Relaxed structures from a DFT study of interstitial As in BaTiO3 (P4mm)

They can include metastable forms and reference structures, such as a clean host or a free molecule. Learned potentials proposed many of the starting structures, and made any amorphous part.

A periodic cell (AsBa26O78Ti26, charge +1), relaxed in r2SCAN:
131
Lattice="11.9159 3.972 0 0 11.9159 -4.1134 3.972 0 12.3402" pbc="T T T"
Ti 9.812 10.026 -2.276
Ti 1.979 9.832 -2.153
Ti 5.914 9.949 -2.172
Ti 9.935 13.928 -2.165
O 1.989 7.921 -1.987
O 5.954 7.933 -2.014
O 3.986 9.886 -1.999
O 7.921 9.965 -2.048
O 5.965 11.897 -1.997
O 9.889 11.95 -2.042
O 7.952 13.933 -1.994
O 11.915 13.885 -2.006
O 2.058 11.764 -1.888
Ba 11.46 8.26 -0.292
Ba 4.095 4.036 -0.069
Ba 7.928 3.981 -0.049
Ba 3.961 7.926 -0.01
Ba 7.871 7.966 -0.049
Ba 7.911 11.936 -0.012
Ba 11.879 11.932 -0.027
O 1.939 5.924 0.11
O 5.966 5.957 0.118
O 9.928 5.988 0.065
O 1.982 9.898 0.141
O 5.971 9.898 0.146
O 9.919 13.901 0.116
O 5.929 1.993 0.15
O 9.788 10.061 0.165
Ba 4.096 11.784 0.152
As 1.549 2.867 0.881
Ti 9.823 5.996 1.929
Ti 6.019 2 1.996
Ti 1.891 5.976 1.968
Ti 5.869 5.972 1.982
O 12.207 5.984 1.973
Ti 1.959 9.893 1.982
Ti 5.963 9.902 2.024
Ti 9.867 9.993 2.017
Ti 9.895 13.916 1.972
O 5.955 3.966 2.119
O 9.996 4.007 2.095
O 4.01 6.002 2.087
O 7.997 5.95 2.084
O 5.995 7.92 2.111
O 9.955 7.929 2.083
O 1.974 7.967 2.13
O 3.978 9.902 2.129
O 11.875 9.968 2.091
O 5.962 11.89 2.125
O 9.905 11.933 2.147
O 11.903 13.903 2.102
O 7.939 9.914 2.164
O 4.066 1.909 2.269
O 2.036 4.195 2.459
Ti 2.291 1.599 2.605
Ba 7.939 3.98 4.101
Ba 3.954 7.941 4.103
Ba 7.943 7.93 4.101
Ba 11.909 7.953 4.116
Ba 3.969 11.887 4.1
Ba 7.912 11.932 4.097
Ba 11.892 11.928 4.101
Ba 11.868 3.917 4.157
Ba 4.008 4.012 4.182
O 5.966 5.954 4.209
O 9.984 5.956 4.188
O 5.952 9.848 4.174
O 9.915 9.931 4.211
O 9.925 13.915 4.203
O 13.879 13.901 4.223
O 5.97 1.985 4.266
O 13.876 10.026 4.273
O 1.962 1.977 4.37
Ti 5.943 9.964 6.028
O 5.942 11.821 6.035
Ti 9.882 13.913 6.038
Ti 5.957 2.015 6.128
Ti 5.952 5.995 6.07
Ti 9.935 5.968 6.052
Ti 9.907 9.931 6.061
Ti 13.867 9.926 6.083
Ti 13.869 13.866 6.058
O 7.948 1.993 6.23
O 5.958 3.968 6.231
O 9.924 3.973 6.208
O 7.956 5.949 6.191
O 3.971 5.966 6.221
O 11.893 5.951 6.248
O 5.961 7.9 6.219
O 9.918 7.942 6.2
O 13.883 7.965 6.25
O 3.96 9.915 6.205
O 7.94 9.91 6.207
O 11.882 9.943 6.21
O 9.906 11.926 6.207
O 13.879 11.956 6.239
O 11.905 13.919 6.216
O 3.95 1.983 6.254
O 13.894 3.967 6.258
Ti 13.899 5.925 6.277
Ba 3.95 4.008 8.183
Ba 7.935 3.991 8.182
Ba 11.88 3.952 8.214
Ba 7.936 7.936 8.173
Ba 3.968 7.954 8.168
Ba 11.872 7.956 8.185
Ba 7.955 11.892 8.173
Ba 11.86 11.96 8.161
Ba 15.833 15.839 8.169
O 5.938 1.989 8.255
O 13.86 5.94 8.278
O 5.966 5.955 8.345
O 9.909 5.962 8.328
O 9.907 9.927 8.325
O 13.84 10.008 8.258
O 13.879 13.921 8.342
O 5.955 9.919 8.352
Ti 5.907 2.048 10.137
O 3.907 2.03 10.24
Ti 13.871 5.933 10.175
Ti 5.94 5.953 10.186
Ti 9.928 5.984 10.163
O 13.777 7.987 10.176
O 15.846 10.009 10.234
O 7.947 2.014 10.272
O 5.918 3.959 10.324
O 9.92 3.975 10.328
O 13.883 4.01 10.313
O 7.922 5.948 10.338
O 11.892 5.952 10.314
O 5.914 1.552 12.009

A periodic cell (AsBa26O78Ti26, charge +3), relaxed in r2SCAN:
131
Lattice="11.9159 3.972 0 0 11.9159 -4.1134 3.972 0 12.3402" pbc="T T T"
Ti 6.002 9.946 -2.155
Ti 9.951 9.906 -2.177
Ti 2.083 9.836 -2.109
Ti 9.835 13.802 -2.126
O 1.943 7.969 -1.998
O 5.941 7.974 -2.011
O 11.914 9.924 -2.015
O 3.939 9.985 -1.999
O 7.943 9.965 -2.021
O 5.965 11.939 -2.003
O 9.972 11.945 -2.002
O 7.964 13.937 -2.013
O 1.806 11.911 -1.769
O 11.908 14.074 -1.779
Ba 3.977 3.974 -0.066
Ba 7.964 3.97 -0.081
Ba 7.935 7.943 -0.06
Ba 11.914 7.906 -0.069
Ba 3.987 7.927 -0.021
Ba 3.97 11.913 0.016
Ba 7.924 11.9 -0.013
Ba 11.91 11.923 -0.004
O 5.953 1.983 0.114
O 1.976 5.936 0.103
O 5.969 5.934 0.089
O 9.988 5.894 0.146
O 5.956 9.918 0.09
O 9.938 9.914 0.089
O 1.93 1.929 0.181
O 2.01 9.887 0.155
O 9.89 13.867 0.162
As 11.921 3.959 1.758
Ti 5.954 1.98 1.947
Ti 5.909 5.928 1.927
Ti 1.953 5.977 1.935
Ti 5.972 9.899 1.935
Ti 9.928 9.95 1.922
Ti 2.073 2.078 1.998
Ti 9.835 6.036 1.966
Ti 2.008 9.888 1.983
Ti 9.889 13.885 1.989
O 3.951 1.943 2.108
O 1.944 3.933 2.11
O 5.949 3.949 2.094
O 3.977 5.91 2.072
O 7.977 5.89 2.088
O 1.99 7.895 2.097
O 5.977 7.9 2.063
O 9.974 7.894 2.093
O 3.985 9.891 2.106
O 7.961 9.886 2.062
O 11.919 9.904 2.087
O 5.96 11.9 2.075
O 9.922 11.867 2.101
O 7.929 13.883 2.104
O 11.903 13.853 2.136
O 13.925 15.882 2.147
O 10.11 3.965 2.324
O 11.916 5.772 2.323
Ba 3.983 11.909 3.948
Ba 3.984 7.9 4.046
Ba 7.953 11.895 4.04
Ba 3.989 3.98 4.096
Ba 7.954 3.974 4.115
Ba 7.953 7.924 4.058
Ba 11.908 7.934 4.114
O 6.008 9.878 4.126
Ba 11.887 11.88 4.06
O 13.864 13.835 4.138
O 5.962 1.991 4.207
O 5.971 5.956 4.202
O 9.924 9.909 4.215
O 13.898 9.918 4.21
O 9.91 13.881 4.222
O 2.011 2.024 4.273
O 9.898 5.986 4.281
Ba 11.912 3.982 4.579
Ti 6.017 9.86 5.938
Ti 13.842 13.824 5.943
Ti 5.972 1.989 6.047
Ti 5.96 5.95 6.039
O 3.975 9.819 6.022
Ti 9.93 9.94 6.048
Ti 13.901 9.924 6.042
O 6.068 11.935 6.019
Ti 9.92 13.896 6.048
Ti 9.89 6.019 6.108
Ti 13.93 6.01 6.103
O 3.981 2.007 6.225
O 5.965 3.993 6.186
O 3.974 5.994 6.195
O 7.927 5.979 6.236
O 5.985 7.959 6.188
O 9.909 7.962 6.241
O 13.909 7.98 6.223
O 7.934 9.914 6.192
O 11.904 9.936 6.204
O 9.9 11.917 6.21
O 13.87 11.923 6.197
O 11.912 13.877 6.19
O 9.889 3.954 6.263
O 11.902 6.001 6.26
Ba 3.971 11.917 7.317
Ba 3.974 7.981 8.149
O 6.007 2.038 8.242
Ba 3.982 4.01 8.154
Ba 7.962 4.006 8.169
Ba 11.882 3.977 8.208
Ba 7.936 7.963 8.186
Ba 11.884 7.984 8.175
Ba 7.904 11.914 8.154
Ba 11.901 11.91 8.161
O 5.948 5.984 8.34
O 9.908 5.987 8.339
O 13.868 6.025 8.258
O 9.91 9.958 8.348
O 13.906 9.959 8.338
O 5.895 9.991 8.41
O 13.954 13.955 8.396
Ti 6.021 2.036 10.044
O 3.98 2.111 10.14
O 13.789 3.984 10.138
Ti 13.839 6.015 10.062
Ti 5.949 5.934 10.165
Ti 9.904 5.975 10.173
O 7.943 2.024 10.31
O 5.983 3.987 10.3
O 9.942 3.984 10.315
O 7.936 5.985 10.327
O 11.918 6.004 10.299
O 13.877 7.966 10.306

A periodic cell (AsBa26O78Ti26, charge +5), relaxed in r2SCAN:
131
Lattice="11.9159 3.972 0 0 11.9159 -4.1134 3.972 0 12.3402" pbc="T T T"
Ti 9.976 9.866 -2.174
Ti 6.043 9.95 -2.165
Ti 9.78 13.747 -2.153
Ti 2.143 9.784 -2.136
O 1.939 7.975 -1.993
O 5.946 7.976 -2.009
O 11.913 9.939 -2.004
O 3.946 9.997 -1.998
O 7.947 9.965 -2.017
O 5.971 11.945 -2.001
O 9.977 11.949 -2.001
O 7.961 13.949 -2.007
O 11.907 14.145 -1.956
O 1.738 11.915 -1.94
Ba 3.993 3.996 -0.078
Ba 7.931 3.982 -0.081
Ba 11.92 7.943 -0.066
Ba 7.916 7.96 -0.067
Ba 3.996 7.933 -0.014
Ba 3.99 11.911 0.034
Ba 7.922 11.899 -0.002
Ba 11.913 11.926 0.018
O 5.956 1.986 0.122
O 9.959 5.935 0.139
O 1.982 5.953 0.121
O 5.963 5.951 0.109
O 1.965 9.948 0.13
O 5.958 9.925 0.11
O 9.934 9.928 0.111
O 9.942 13.921 0.13
O 1.964 1.964 0.173
Ti 5.957 1.987 1.945
Ti 5.874 5.944 1.947
Ti 1.941 6.015 1.95
Ti 5.984 9.907 1.95
Ti 9.921 9.987 1.941
Ti 2.134 2.142 1.982
Ti 9.775 6.109 1.957
Ti 2.041 9.905 1.999
Ti 9.885 13.892 1.998
O 3.957 1.94 2.119
O 1.94 3.944 2.123
O 5.949 3.946 2.106
As 11.912 3.973 2.122
O 3.976 5.924 2.094
O 7.975 5.895 2.102
O 1.996 7.917 2.102
O 5.974 7.91 2.09
O 9.982 7.916 2.107
O 3.972 9.895 2.102
O 7.959 9.897 2.088
O 11.923 9.923 2.099
O 5.955 11.902 2.089
O 9.918 11.89 2.101
O 7.943 13.881 2.102
O 10.17 3.976 2.156
O 11.915 5.716 2.161
O 11.909 13.859 2.172
O 13.933 15.873 2.182
Ba 3.986 11.907 4.023
Ba 4 3.993 4.117
Ba 7.94 3.979 4.139
Ba 3.985 7.924 4.08
Ba 7.933 7.944 4.088
Ba 11.912 7.953 4.143
Ba 7.937 11.902 4.076
Ba 11.897 11.905 4.082
O 1.97 1.971 4.246
O 5.964 1.988 4.226
O 9.95 5.941 4.248
O 5.969 5.956 4.221
O 5.98 9.902 4.176
O 9.926 9.919 4.218
O 13.907 9.923 4.22
O 9.909 13.882 4.224
O 13.896 13.858 4.185
Ba 11.919 3.987 4.777
Ti 5.994 9.87 5.999
Ti 13.902 9.937 6.049
Ti 9.929 9.957 6.047
Ti 13.866 13.844 6.002
Ti 9.914 13.905 6.049
Ti 5.974 1.981 6.061
Ti 5.948 5.944 6.057
Ti 9.881 6.037 6.112
Ti 13.956 6.029 6.116
O 3.973 9.906 6.138
O 5.986 11.938 6.134
O 3.976 2 6.218
O 5.974 3.982 6.202
O 3.98 5.974 6.212
O 7.945 5.976 6.223
O 5.969 7.958 6.205
O 9.915 7.95 6.221
O 13.918 7.955 6.216
O 7.936 9.929 6.202
O 11.915 9.923 6.202
O 9.917 11.916 6.215
O 13.896 11.919 6.21
O 11.92 13.896 6.202
O 9.896 3.951 6.296
O 11.912 5.994 6.296
Ba 3.975 11.915 7.653
Ba 11.896 11.892 8.143
Ba 3.994 3.987 8.179
Ba 7.954 3.99 8.189
Ba 3.98 7.943 8.153
Ba 7.958 7.949 8.177
Ba 11.905 7.966 8.186
Ba 7.945 11.913 8.152
O 5.983 2.011 8.288
Ba 11.899 3.978 8.277
O 5.957 5.979 8.346
O 9.911 5.988 8.341
O 13.904 6.001 8.3
O 9.923 9.949 8.345
O 13.911 9.944 8.344
O 5.928 9.966 8.385
O 13.922 13.929 8.377
Ti 5.992 1.992 10.1
Ti 13.865 5.975 10.116
O 13.879 3.988 10.247
Ti 5.964 5.9 10.17
Ti 9.91 5.984 10.171
O 3.983 2.028 10.256
O 7.938 2.005 10.324
O 5.965 3.991 10.318
O 9.935 3.985 10.322
O 7.934 5.991 10.332
O 11.927 5.987 10.312
O 13.899 7.965 10.322

A periodic cell (AsBa26O78Ti26, atomic moments summing to 0.7 μB), relaxed in r2SCAN:
131
Lattice="11.9159 3.972 0 0 11.9159 -4.1134 3.972 0 12.3402" pbc="T T T"
Ti 9.915 9.941 -2.169
Ti 5.979 9.894 -2.093
Ti 1.982 10.024 -2.111
Ti 9.896 13.861 -2.093
O 1.996 7.886 -1.998
O 5.981 7.921 -1.989
O 4.002 9.893 -1.994
O 7.961 9.919 -1.986
O 11.918 9.921 -2.025
O 5.965 11.894 -1.992
O 9.921 11.9 -1.983
O 7.938 13.891 -1.975
O 11.902 13.869 -1.998
O 1.994 11.826 -1.803
As 1.977 1.584 -0.089
Ba 4.155 4.066 -0.078
Ba 11.758 8.034 -0.091
Ba 7.937 3.966 -0.023
Ba 3.971 7.92 -0.01
Ba 7.958 7.923 -0.015
Ba 3.998 11.893 0.018
Ba 7.938 11.902 -0.014
Ba 11.939 11.89 -0.018
O 5.941 1.978 0.136
O 9.965 5.943 0.11
O 6.009 5.98 0.127
O 1.995 9.873 0.128
O 5.978 9.893 0.101
O 9.914 9.951 0.118
O 9.939 13.886 0.094
O 2 5.896 0.178
O 1.998 3.132 0.687
Ti 5.943 1.998 2.003
Ti 1.993 5.919 2.025
Ti 5.972 5.981 1.985
Ti 9.951 5.953 1.971
Ti 1.988 9.879 1.964
Ti 5.966 9.924 1.966
Ti 9.933 9.928 1.966
Ti 9.938 13.884 1.95
O 5.981 3.971 2.11
O 9.934 3.966 2.118
O 4.022 5.975 2.121
O 7.979 5.96 2.117
O 5.989 7.945 2.112
O 9.939 7.948 2.099
O 1.999 7.958 2.138
O 3.994 9.918 2.103
O 7.957 9.926 2.11
O 11.907 9.943 2.116
O 5.973 11.898 2.062
O 9.934 11.923 2.104
O 7.965 13.901 2.065
O 11.922 13.896 2.094
O 3.961 1.993 2.192
O 11.935 5.968 2.185
Ti 1.997 2.118 2.324
O 2.004 4.153 2.665
Ba 7.952 3.985 4.089
Ba 11.904 3.953 4.126
Ba 3.999 7.956 4.103
Ba 7.953 7.951 4.093
Ba 3.97 11.886 4.056
Ba 7.956 11.899 4.056
Ba 11.909 11.913 4.081
O 5.967 1.986 4.188
Ba 4.052 4.025 4.181
O 5.99 5.987 4.229
O 9.933 5.964 4.232
Ba 11.869 7.977 4.173
O 5.973 9.906 4.203
O 9.931 9.935 4.22
O 9.955 13.897 4.182
O 13.897 13.887 4.21
O 1.98 1.972 4.267
O 13.911 10.081 4.304
Ti 9.914 13.899 6.024
Ti 13.865 13.859 6.042
Ti 5.985 2 6.057
Ti 5.983 6.014 6.086
Ti 9.942 5.957 6.072
Ti 9.943 9.915 6.06
Ti 5.958 10.002 6.064
Ti 13.906 9.952 6.098
O 5.964 11.883 6.076
O 3.961 1.993 6.199
O 5.986 3.983 6.204
O 9.938 3.973 6.21
O 13.905 3.977 6.227
Ti 13.918 5.943 6.155
O 3.991 5.989 6.238
O 7.966 5.975 6.225
O 11.914 5.965 6.226
O 5.98 7.94 6.236
O 9.934 7.957 6.228
O 13.904 7.969 6.224
O 3.967 9.922 6.211
O 7.97 9.929 6.224
O 11.912 9.949 6.234
O 9.946 11.922 6.207
O 11.92 13.902 6.202
O 13.898 11.956 6.272
O 5.968 1.962 8.09
Ba 3.956 4.025 8.149
Ba 7.982 4.013 8.142
Ba 11.917 3.961 8.188
Ba 3.992 7.968 8.21
Ba 7.944 7.965 8.207
Ba 11.924 7.955 8.198
Ba 8.182 11.743 8.234
Ba 11.909 11.927 8.213
Ba 15.648 15.693 8.217
O 5.975 5.975 8.322
O 9.943 5.975 8.321
O 13.881 5.955 8.273
O 13.897 9.962 8.336
O 9.984 9.878 8.376
O 5.964 10.006 8.358
O 13.839 13.858 8.382
Ti 5.96 2.104 9.913
Ti 13.921 5.943 10.14
O 3.956 2.003 10.16
O 7.964 2.006 10.181
O 5.962 3.933 10.204
Ti 5.974 6.019 10.164
Ti 9.968 5.972 10.157
O 9.969 3.969 10.294
O 13.887 3.983 10.308
O 7.962 5.946 10.318
O 11.924 5.956 10.309
O 13.878 7.938 10.289

A periodic cell (AsBa26O78Ti26, charge +2, atomic moments summing to 0.9 μB), relaxed in r2SCAN:
131
Lattice="11.9159 3.972 0 0 11.9159 -4.1134 3.972 0 12.3402" pbc="T T T"
Ti 5.911 9.961 -2.195
Ti 9.943 13.969 -2.189
Ti 1.984 9.825 -2.138
O 7.92 9.96 -2.08
O 9.856 11.95 -2.089
O 2.008 7.917 -1.989
O 5.963 7.919 -2.021
O 3.996 9.883 -2
O 5.98 11.886 -2.012
O 7.961 13.929 -2.011
O 11.913 13.887 -2.005
O 2.088 11.76 -1.859
Ba 11.403 8.444 -0.578
Ba 7.928 3.997 -0.052
Ba 3.974 3.997 -0.029
Ba 3.963 7.927 -0.015
Ba 7.874 7.962 -0.047
Ba 7.914 11.934 -0.014
Ba 11.871 11.946 -0.031
O 5.938 1.994 0.126
O 1.922 5.9 0.141
O 5.939 5.956 0.126
O 9.963 6.007 0.108
O 1.982 9.875 0.148
Ba 4.103 11.765 0.143
O 9.914 13.884 0.129
O 5.991 9.889 0.16
O 9.754 10.081 0.189
O 2.034 1.933 0.392
As 0.891 3.049 1.156
Ti 6.054 2.004 1.969
Ti 5.865 5.955 1.974
Ti 9.796 6.009 1.959
Ti 1.902 6.064 1.986
Ti 5.957 9.894 2.019
Ti 1.95 9.958 1.999
Ti 9.863 9.971 2.033
Ti 9.884 13.899 1.98
O 5.955 3.961 2.12
O 9.956 3.985 2.095
O 3.954 5.916 2.109
O 7.96 5.96 2.085
O 1.955 7.902 2.111
O 5.95 7.91 2.136
O 9.976 7.917 2.099
O 3.981 9.891 2.139
O 11.912 9.872 2.106
O 5.968 11.896 2.138
O 11.908 13.883 2.123
O 13.897 15.847 2.13
O 7.939 9.891 2.191
O 9.921 11.916 2.171
O 4.111 1.882 2.254
O 2.06 3.774 2.266
O 12.088 5.855 2.264
Ti 2.354 1.609 2.506
Ba 7.94 3.976 4.105
Ba 3.957 7.944 4.106
Ba 7.925 7.938 4.116
Ba 3.972 11.892 4.11
Ba 7.914 11.929 4.114
Ba 11.877 11.929 4.112
Ba 11.871 3.91 4.172
Ba 4.017 3.997 4.175
O 9.933 5.949 4.207
O 5.957 5.953 4.22
Ba 11.874 7.962 4.212
O 5.95 9.932 4.239
O 9.906 9.931 4.219
O 13.882 9.913 4.184
O 9.891 13.916 4.238
O 13.887 13.9 4.202
O 2.096 1.854 4.3
O 5.981 1.98 4.254
Ti 13.865 13.905 6.048
Ti 5.949 1.992 6.085
Ti 5.958 5.975 6.074
Ti 9.907 5.953 6.062
Ti 5.932 9.941 6.079
Ti 13.873 9.943 6.051
Ti 9.889 9.957 6.072
Ti 9.87 13.946 6.076
O 7.944 1.986 6.245
O 5.95 3.974 6.221
O 9.92 3.966 6.218
O 11.922 5.939 6.208
Ti 13.899 5.939 6.249
O 3.957 5.967 6.2
O 7.941 5.952 6.197
O 9.904 7.934 6.199
O 13.891 7.938 6.199
O 5.95 7.95 6.212
O 7.925 9.944 6.222
O 11.887 9.94 6.181
O 3.97 9.956 6.211
O 9.89 11.922 6.215
O 13.882 11.942 6.167
O 5.927 11.959 6.248
O 11.902 13.925 6.206
O 3.985 1.975 6.262
Ba 3.95 4.012 8.142
Ba 3.964 7.976 8.139
Ba 11.854 11.978 8.119
Ba 7.936 3.986 8.186
Ba 11.868 3.952 8.213
Ba 7.946 7.946 8.169
Ba 11.851 7.947 8.16
O 13.807 10.014 8.173
Ba 7.938 11.907 8.181
Ba 15.861 15.874 8.178
O 5.935 2.014 8.337
O 13.89 5.909 8.265
O 5.998 5.958 8.293
O 9.914 5.951 8.327
O 9.9 9.937 8.304
O 13.896 13.938 8.313
O 5.962 9.928 8.357
Ti 13.736 10.103 9.964
Ti 5.899 2.027 10.136
Ti 13.849 5.949 10.146
Ti 5.963 5.966 10.128
O 3.943 6.137 10.081
O 13.72 7.937 10.066
Ti 9.91 5.988 10.168
O 9.896 3.964 10.345
O 13.895 3.991 10.301
O 7.925 5.949 10.323
O 11.901 5.92 10.323
O 3.94 2.044 10.35
O 7.892 2.02 10.368
O 5.885 3.996 10.36

A periodic cell (AsBa26O78Ti26, charge +4, atomic moments summing to 0.8 μB), relaxed in r2SCAN:
131
Lattice="11.9159 3.972 0 0 11.9159 -4.1134 3.972 0 12.3402" pbc="T T T"
Ti 6.024 9.948 -2.159
Ti 9.964 9.885 -2.173
Ti 2.115 9.805 -2.119
Ti 9.808 13.775 -2.135
O 1.94 7.97 -1.993
O 5.942 7.974 -2.008
O 11.911 9.93 -2.006
O 3.941 9.989 -1.996
O 7.944 9.965 -2.017
O 5.967 11.941 -1.999
O 9.974 11.948 -2
O 7.964 13.944 -2.009
O 1.771 11.912 -1.823
O 11.909 14.109 -1.835
Ba 3.985 3.985 -0.07
Ba 7.947 3.975 -0.08
Ba 7.922 7.95 -0.061
Ba 11.915 7.922 -0.066
Ba 3.991 7.928 -0.015
Ba 3.978 11.911 0.025
Ba 7.921 11.898 -0.006
Ba 11.909 11.922 0.01
O 5.953 1.983 0.118
O 1.977 5.943 0.113
O 5.965 5.941 0.101
O 9.975 5.909 0.149
O 1.992 9.909 0.148
O 5.955 9.919 0.1
O 9.934 9.919 0.101
O 1.942 1.94 0.181
O 9.909 13.886 0.15
Ti 5.955 1.982 1.947
As 11.919 3.966 1.915
Ti 5.888 5.935 1.939
Ti 1.942 5.996 1.944
Ti 5.974 9.902 1.943
Ti 9.921 9.97 1.933
Ti 2.104 2.112 1.992
Ti 9.801 6.071 1.965
Ti 2.021 9.896 1.991
Ti 9.887 13.892 1.993
O 3.952 1.942 2.115
O 1.941 3.936 2.118
O 5.948 3.946 2.103
O 3.976 5.916 2.085
O 7.975 5.889 2.097
O 1.992 7.903 2.103
O 5.974 7.902 2.078
O 9.976 7.901 2.102
O 3.979 9.89 2.106
O 7.959 9.889 2.076
O 11.919 9.91 2.094
O 5.955 11.898 2.082
O 9.917 11.875 2.104
O 7.933 13.879 2.106
O 11.905 13.853 2.153
O 13.928 15.877 2.162
O 10.143 3.97 2.273
O 11.916 5.742 2.271
Ba 3.982 11.907 3.986
Ba 3.996 3.988 4.109
Ba 7.946 3.976 4.129
Ba 3.982 7.911 4.065
Ba 7.942 7.933 4.075
Ba 11.908 7.942 4.131
O 5.992 9.889 4.149
Ba 7.944 11.897 4.061
Ba 11.887 11.888 4.072
O 5.961 1.988 4.217
O 5.969 5.956 4.213
O 9.922 9.911 4.219
O 13.9 9.919 4.216
O 13.875 13.844 4.16
O 9.908 13.88 4.222
O 1.994 2.003 4.263
O 9.915 5.969 4.271
Ba 11.91 3.985 4.669
Ti 5.957 5.946 6.05
Ti 6.003 9.864 5.966
Ti 9.929 9.949 6.049
Ti 13.903 9.926 6.046
Ti 13.851 13.831 5.969
Ti 9.915 13.9 6.048
Ti 5.975 1.984 6.056
Ti 9.888 6.032 6.113
Ti 13.944 6.017 6.109
O 3.97 9.861 6.074
O 6.024 11.936 6.072
O 3.976 2.002 6.224
O 5.968 3.986 6.195
O 3.973 5.985 6.205
O 7.93 5.976 6.233
O 5.974 7.958 6.198
O 9.907 7.958 6.235
O 13.912 7.969 6.222
O 7.93 9.922 6.199
O 11.906 9.929 6.204
O 9.905 11.917 6.214
O 13.879 11.922 6.205
O 11.912 13.885 6.197
O 9.888 3.949 6.279
O 11.9 6 6.278
Ba 3.967 11.917 7.468
Ba 3.987 3.999 8.169
Ba 7.956 3.998 8.181
Ba 11.887 3.977 8.241
Ba 3.976 7.962 8.153
Ba 7.945 7.956 8.183
Ba 11.892 7.976 8.18
Ba 7.924 11.912 8.158
Ba 11.897 11.901 8.154
O 5.993 2.024 8.264
O 5.951 5.981 8.346
O 9.907 5.987 8.341
O 13.881 6.013 8.275
O 9.915 9.953 8.348
O 13.906 9.953 8.344
O 5.905 9.981 8.403
O 13.943 13.947 8.393
Ti 6.005 2.012 10.071
Ti 13.846 5.995 10.083
O 3.976 2.068 10.192
O 13.83 3.985 10.184
Ti 5.955 5.913 10.17
Ti 9.905 5.978 10.174
O 7.936 2.014 10.319
O 5.971 3.986 10.313
O 9.936 3.983 10.32
O 7.932 5.987 10.332
O 11.92 5.996 10.307
O 13.885 7.963 10.315

A periodic cell (AsBa12O36Ti12, charge +3), relaxed in r2SCAN:
61
Lattice="-3.972 -7.944 -4.1134 3.972 -7.944 4.1134 -7.944 3.972 4.1134" pbc="T T T"
Ba -3.98 -7.904 -3.159
Ti -5.995 -5.848 -2.061
O -3.904 -10.032 -1.86
O -6.083 -7.948 -1.856
O -1.853 -7.92 -1.854
O -3.97 -5.808 -1.84
O -5.96 -9.935 0.044
Ba -8.039 -3.95 -0.025
Ba -3.975 -3.934 -0.033
O -1.942 -9.98 0.136
Ba -3.956 -7.909 0.075
O -6.021 -5.941 0.099
O -1.921 -5.915 0.092
O -5.975 -1.947 0.067
O -1.959 -13.923 0.222
O -9.966 -5.913 0.204
O -1.919 -1.918 0.16
Ti -5.882 -9.848 1.84
Ti -1.999 -5.97 1.921
Ti -6.047 -5.943 1.916
Ti -6.006 -1.979 1.893
Ti -1.983 -9.922 1.952
Ti -9.896 -5.999 2.03
O -3.956 -5.992 2.03
O -6.013 -3.962 2.028
O -3.991 -1.979 2.046
Ti -2.059 -1.997 1.999
Ti -9.845 -1.942 2.043
O -5.987 0.045 2.045
O -4.026 -13.836 2.102
O -4.007 -9.953 2.064
O 0.04 -9.915 2.08
O -9.854 -8.002 2.104
O -6.007 -7.993 2.055
O -1.975 -7.965 2.061
O -7.926 -6 2.114
O 0.058 -5.997 2.06
O -1.97 -3.987 2.073
O -7.921 -1.92 2.087
O -9.849 0.063 2.099
O -2.018 -11.885 2.154
Ba -4.009 -3.996 3.708
Ba -3.98 -7.95 4.021
Ba -7.956 -8.048 4.083
Ba 0.095 -7.952 4.053
O -5.991 -6.007 4.13
O -1.924 -6.001 4.109
Ba -7.939 -3.976 4.077
Ba 0.016 -3.989 4.062
O -5.985 -1.939 4.124
Ba -4.015 0.021 4.053
Ba -7.953 0.118 4.091
O -5.993 -9.949 4.318
Ti -1.887 -6.057 5.921
Ti -6.057 -6.048 5.949
Ti -6.053 -1.906 5.933
O -3.958 -5.8 6
O -5.79 -3.978 6.046
O -2.14 -3.985 6.049
O -3.968 -2.172 6.059
As -3.952 -4.003 6.561

A periodic cell (AsBa12O36Ti12, charge +3), relaxed in r2SCAN:
61
Lattice="-3.972 -7.944 -4.1134 3.972 -7.944 4.1134 -7.944 3.972 4.1134" pbc="T T T"
Ba -3.922 -7.965 -3.893
O -5.979 -7.922 -2.051
O -3.98 -9.893 -1.993
O -1.943 -7.95 -1.995
O -7.956 -5.963 -1.977
Ti -6.097 -5.99 -2.033
O -3.915 -5.96 -2.031
O -1.951 -3.956 -2.018
O -2.072 -11.852 -1.947
Ba -4.022 -7.992 -0.064
Ba -3.992 -4.011 -0.143
O -6.021 -6.024 0.012
O -1.921 -6.017 -0.019
Ba -7.976 -3.975 -0.019
O -1.957 -1.984 0.035
O -2.132 -13.792 0.141
Ba 0.024 -11.888 0.051
O -1.975 -9.939 0.097
O -6.107 -9.974 0.216
O -9.94 -5.978 0.159
Ti -2.008 -6.126 1.773
Ti -5.998 -1.968 1.803
Ti -1.992 -2.017 1.834
Ti -1.944 -9.978 1.931
O -3.948 -6.154 1.865
Ti -6.076 -6.01 1.863
O -1.851 -3.959 1.898
Ti -5.87 -9.887 2.038
O -1.927 -7.961 2.039
Ti -9.957 -5.901 1.989
O -5.98 -4.046 1.957
Ti -9.937 -2.013 1.966
O -3.955 -1.996 1.972
O -2.001 -11.896 2.114
O -3.997 -9.901 2.072
O 0.026 -9.925 2.09
O -6.016 -7.963 2.125
O -7.94 -6.007 2.093
O -0.077 -5.929 2.115
O -7.871 -2.016 2.123
O -5.95 -0.08 2.118
O -5.969 -11.927 2.187
O 1.969 -7.871 2.423
Ti 1.673 -5.666 2.407
O -8.037 -9.895 2.459
Ba -3.822 -4.19 3.286
Ba -7.916 -0.014 4.046
O -2.023 -9.909 4.117
Ba -0.08 -7.952 4.14
Ba -3.983 -7.919 4.071
Ba -7.856 -4.002 4.055
Ba -4.039 -0.081 4.08
O -5.901 -9.924 4.236
Ba -0.166 -3.87 4.174
O -2.003 -5.97 4.255
O -5.896 -5.89 4.262
O -5.683 -2.258 4.622
As -4.577 -3.336 5.63
Ti -5.941 -6.063 6.103
Ti -2.087 -5.882 6.085
O -3.972 -5.97 6.268
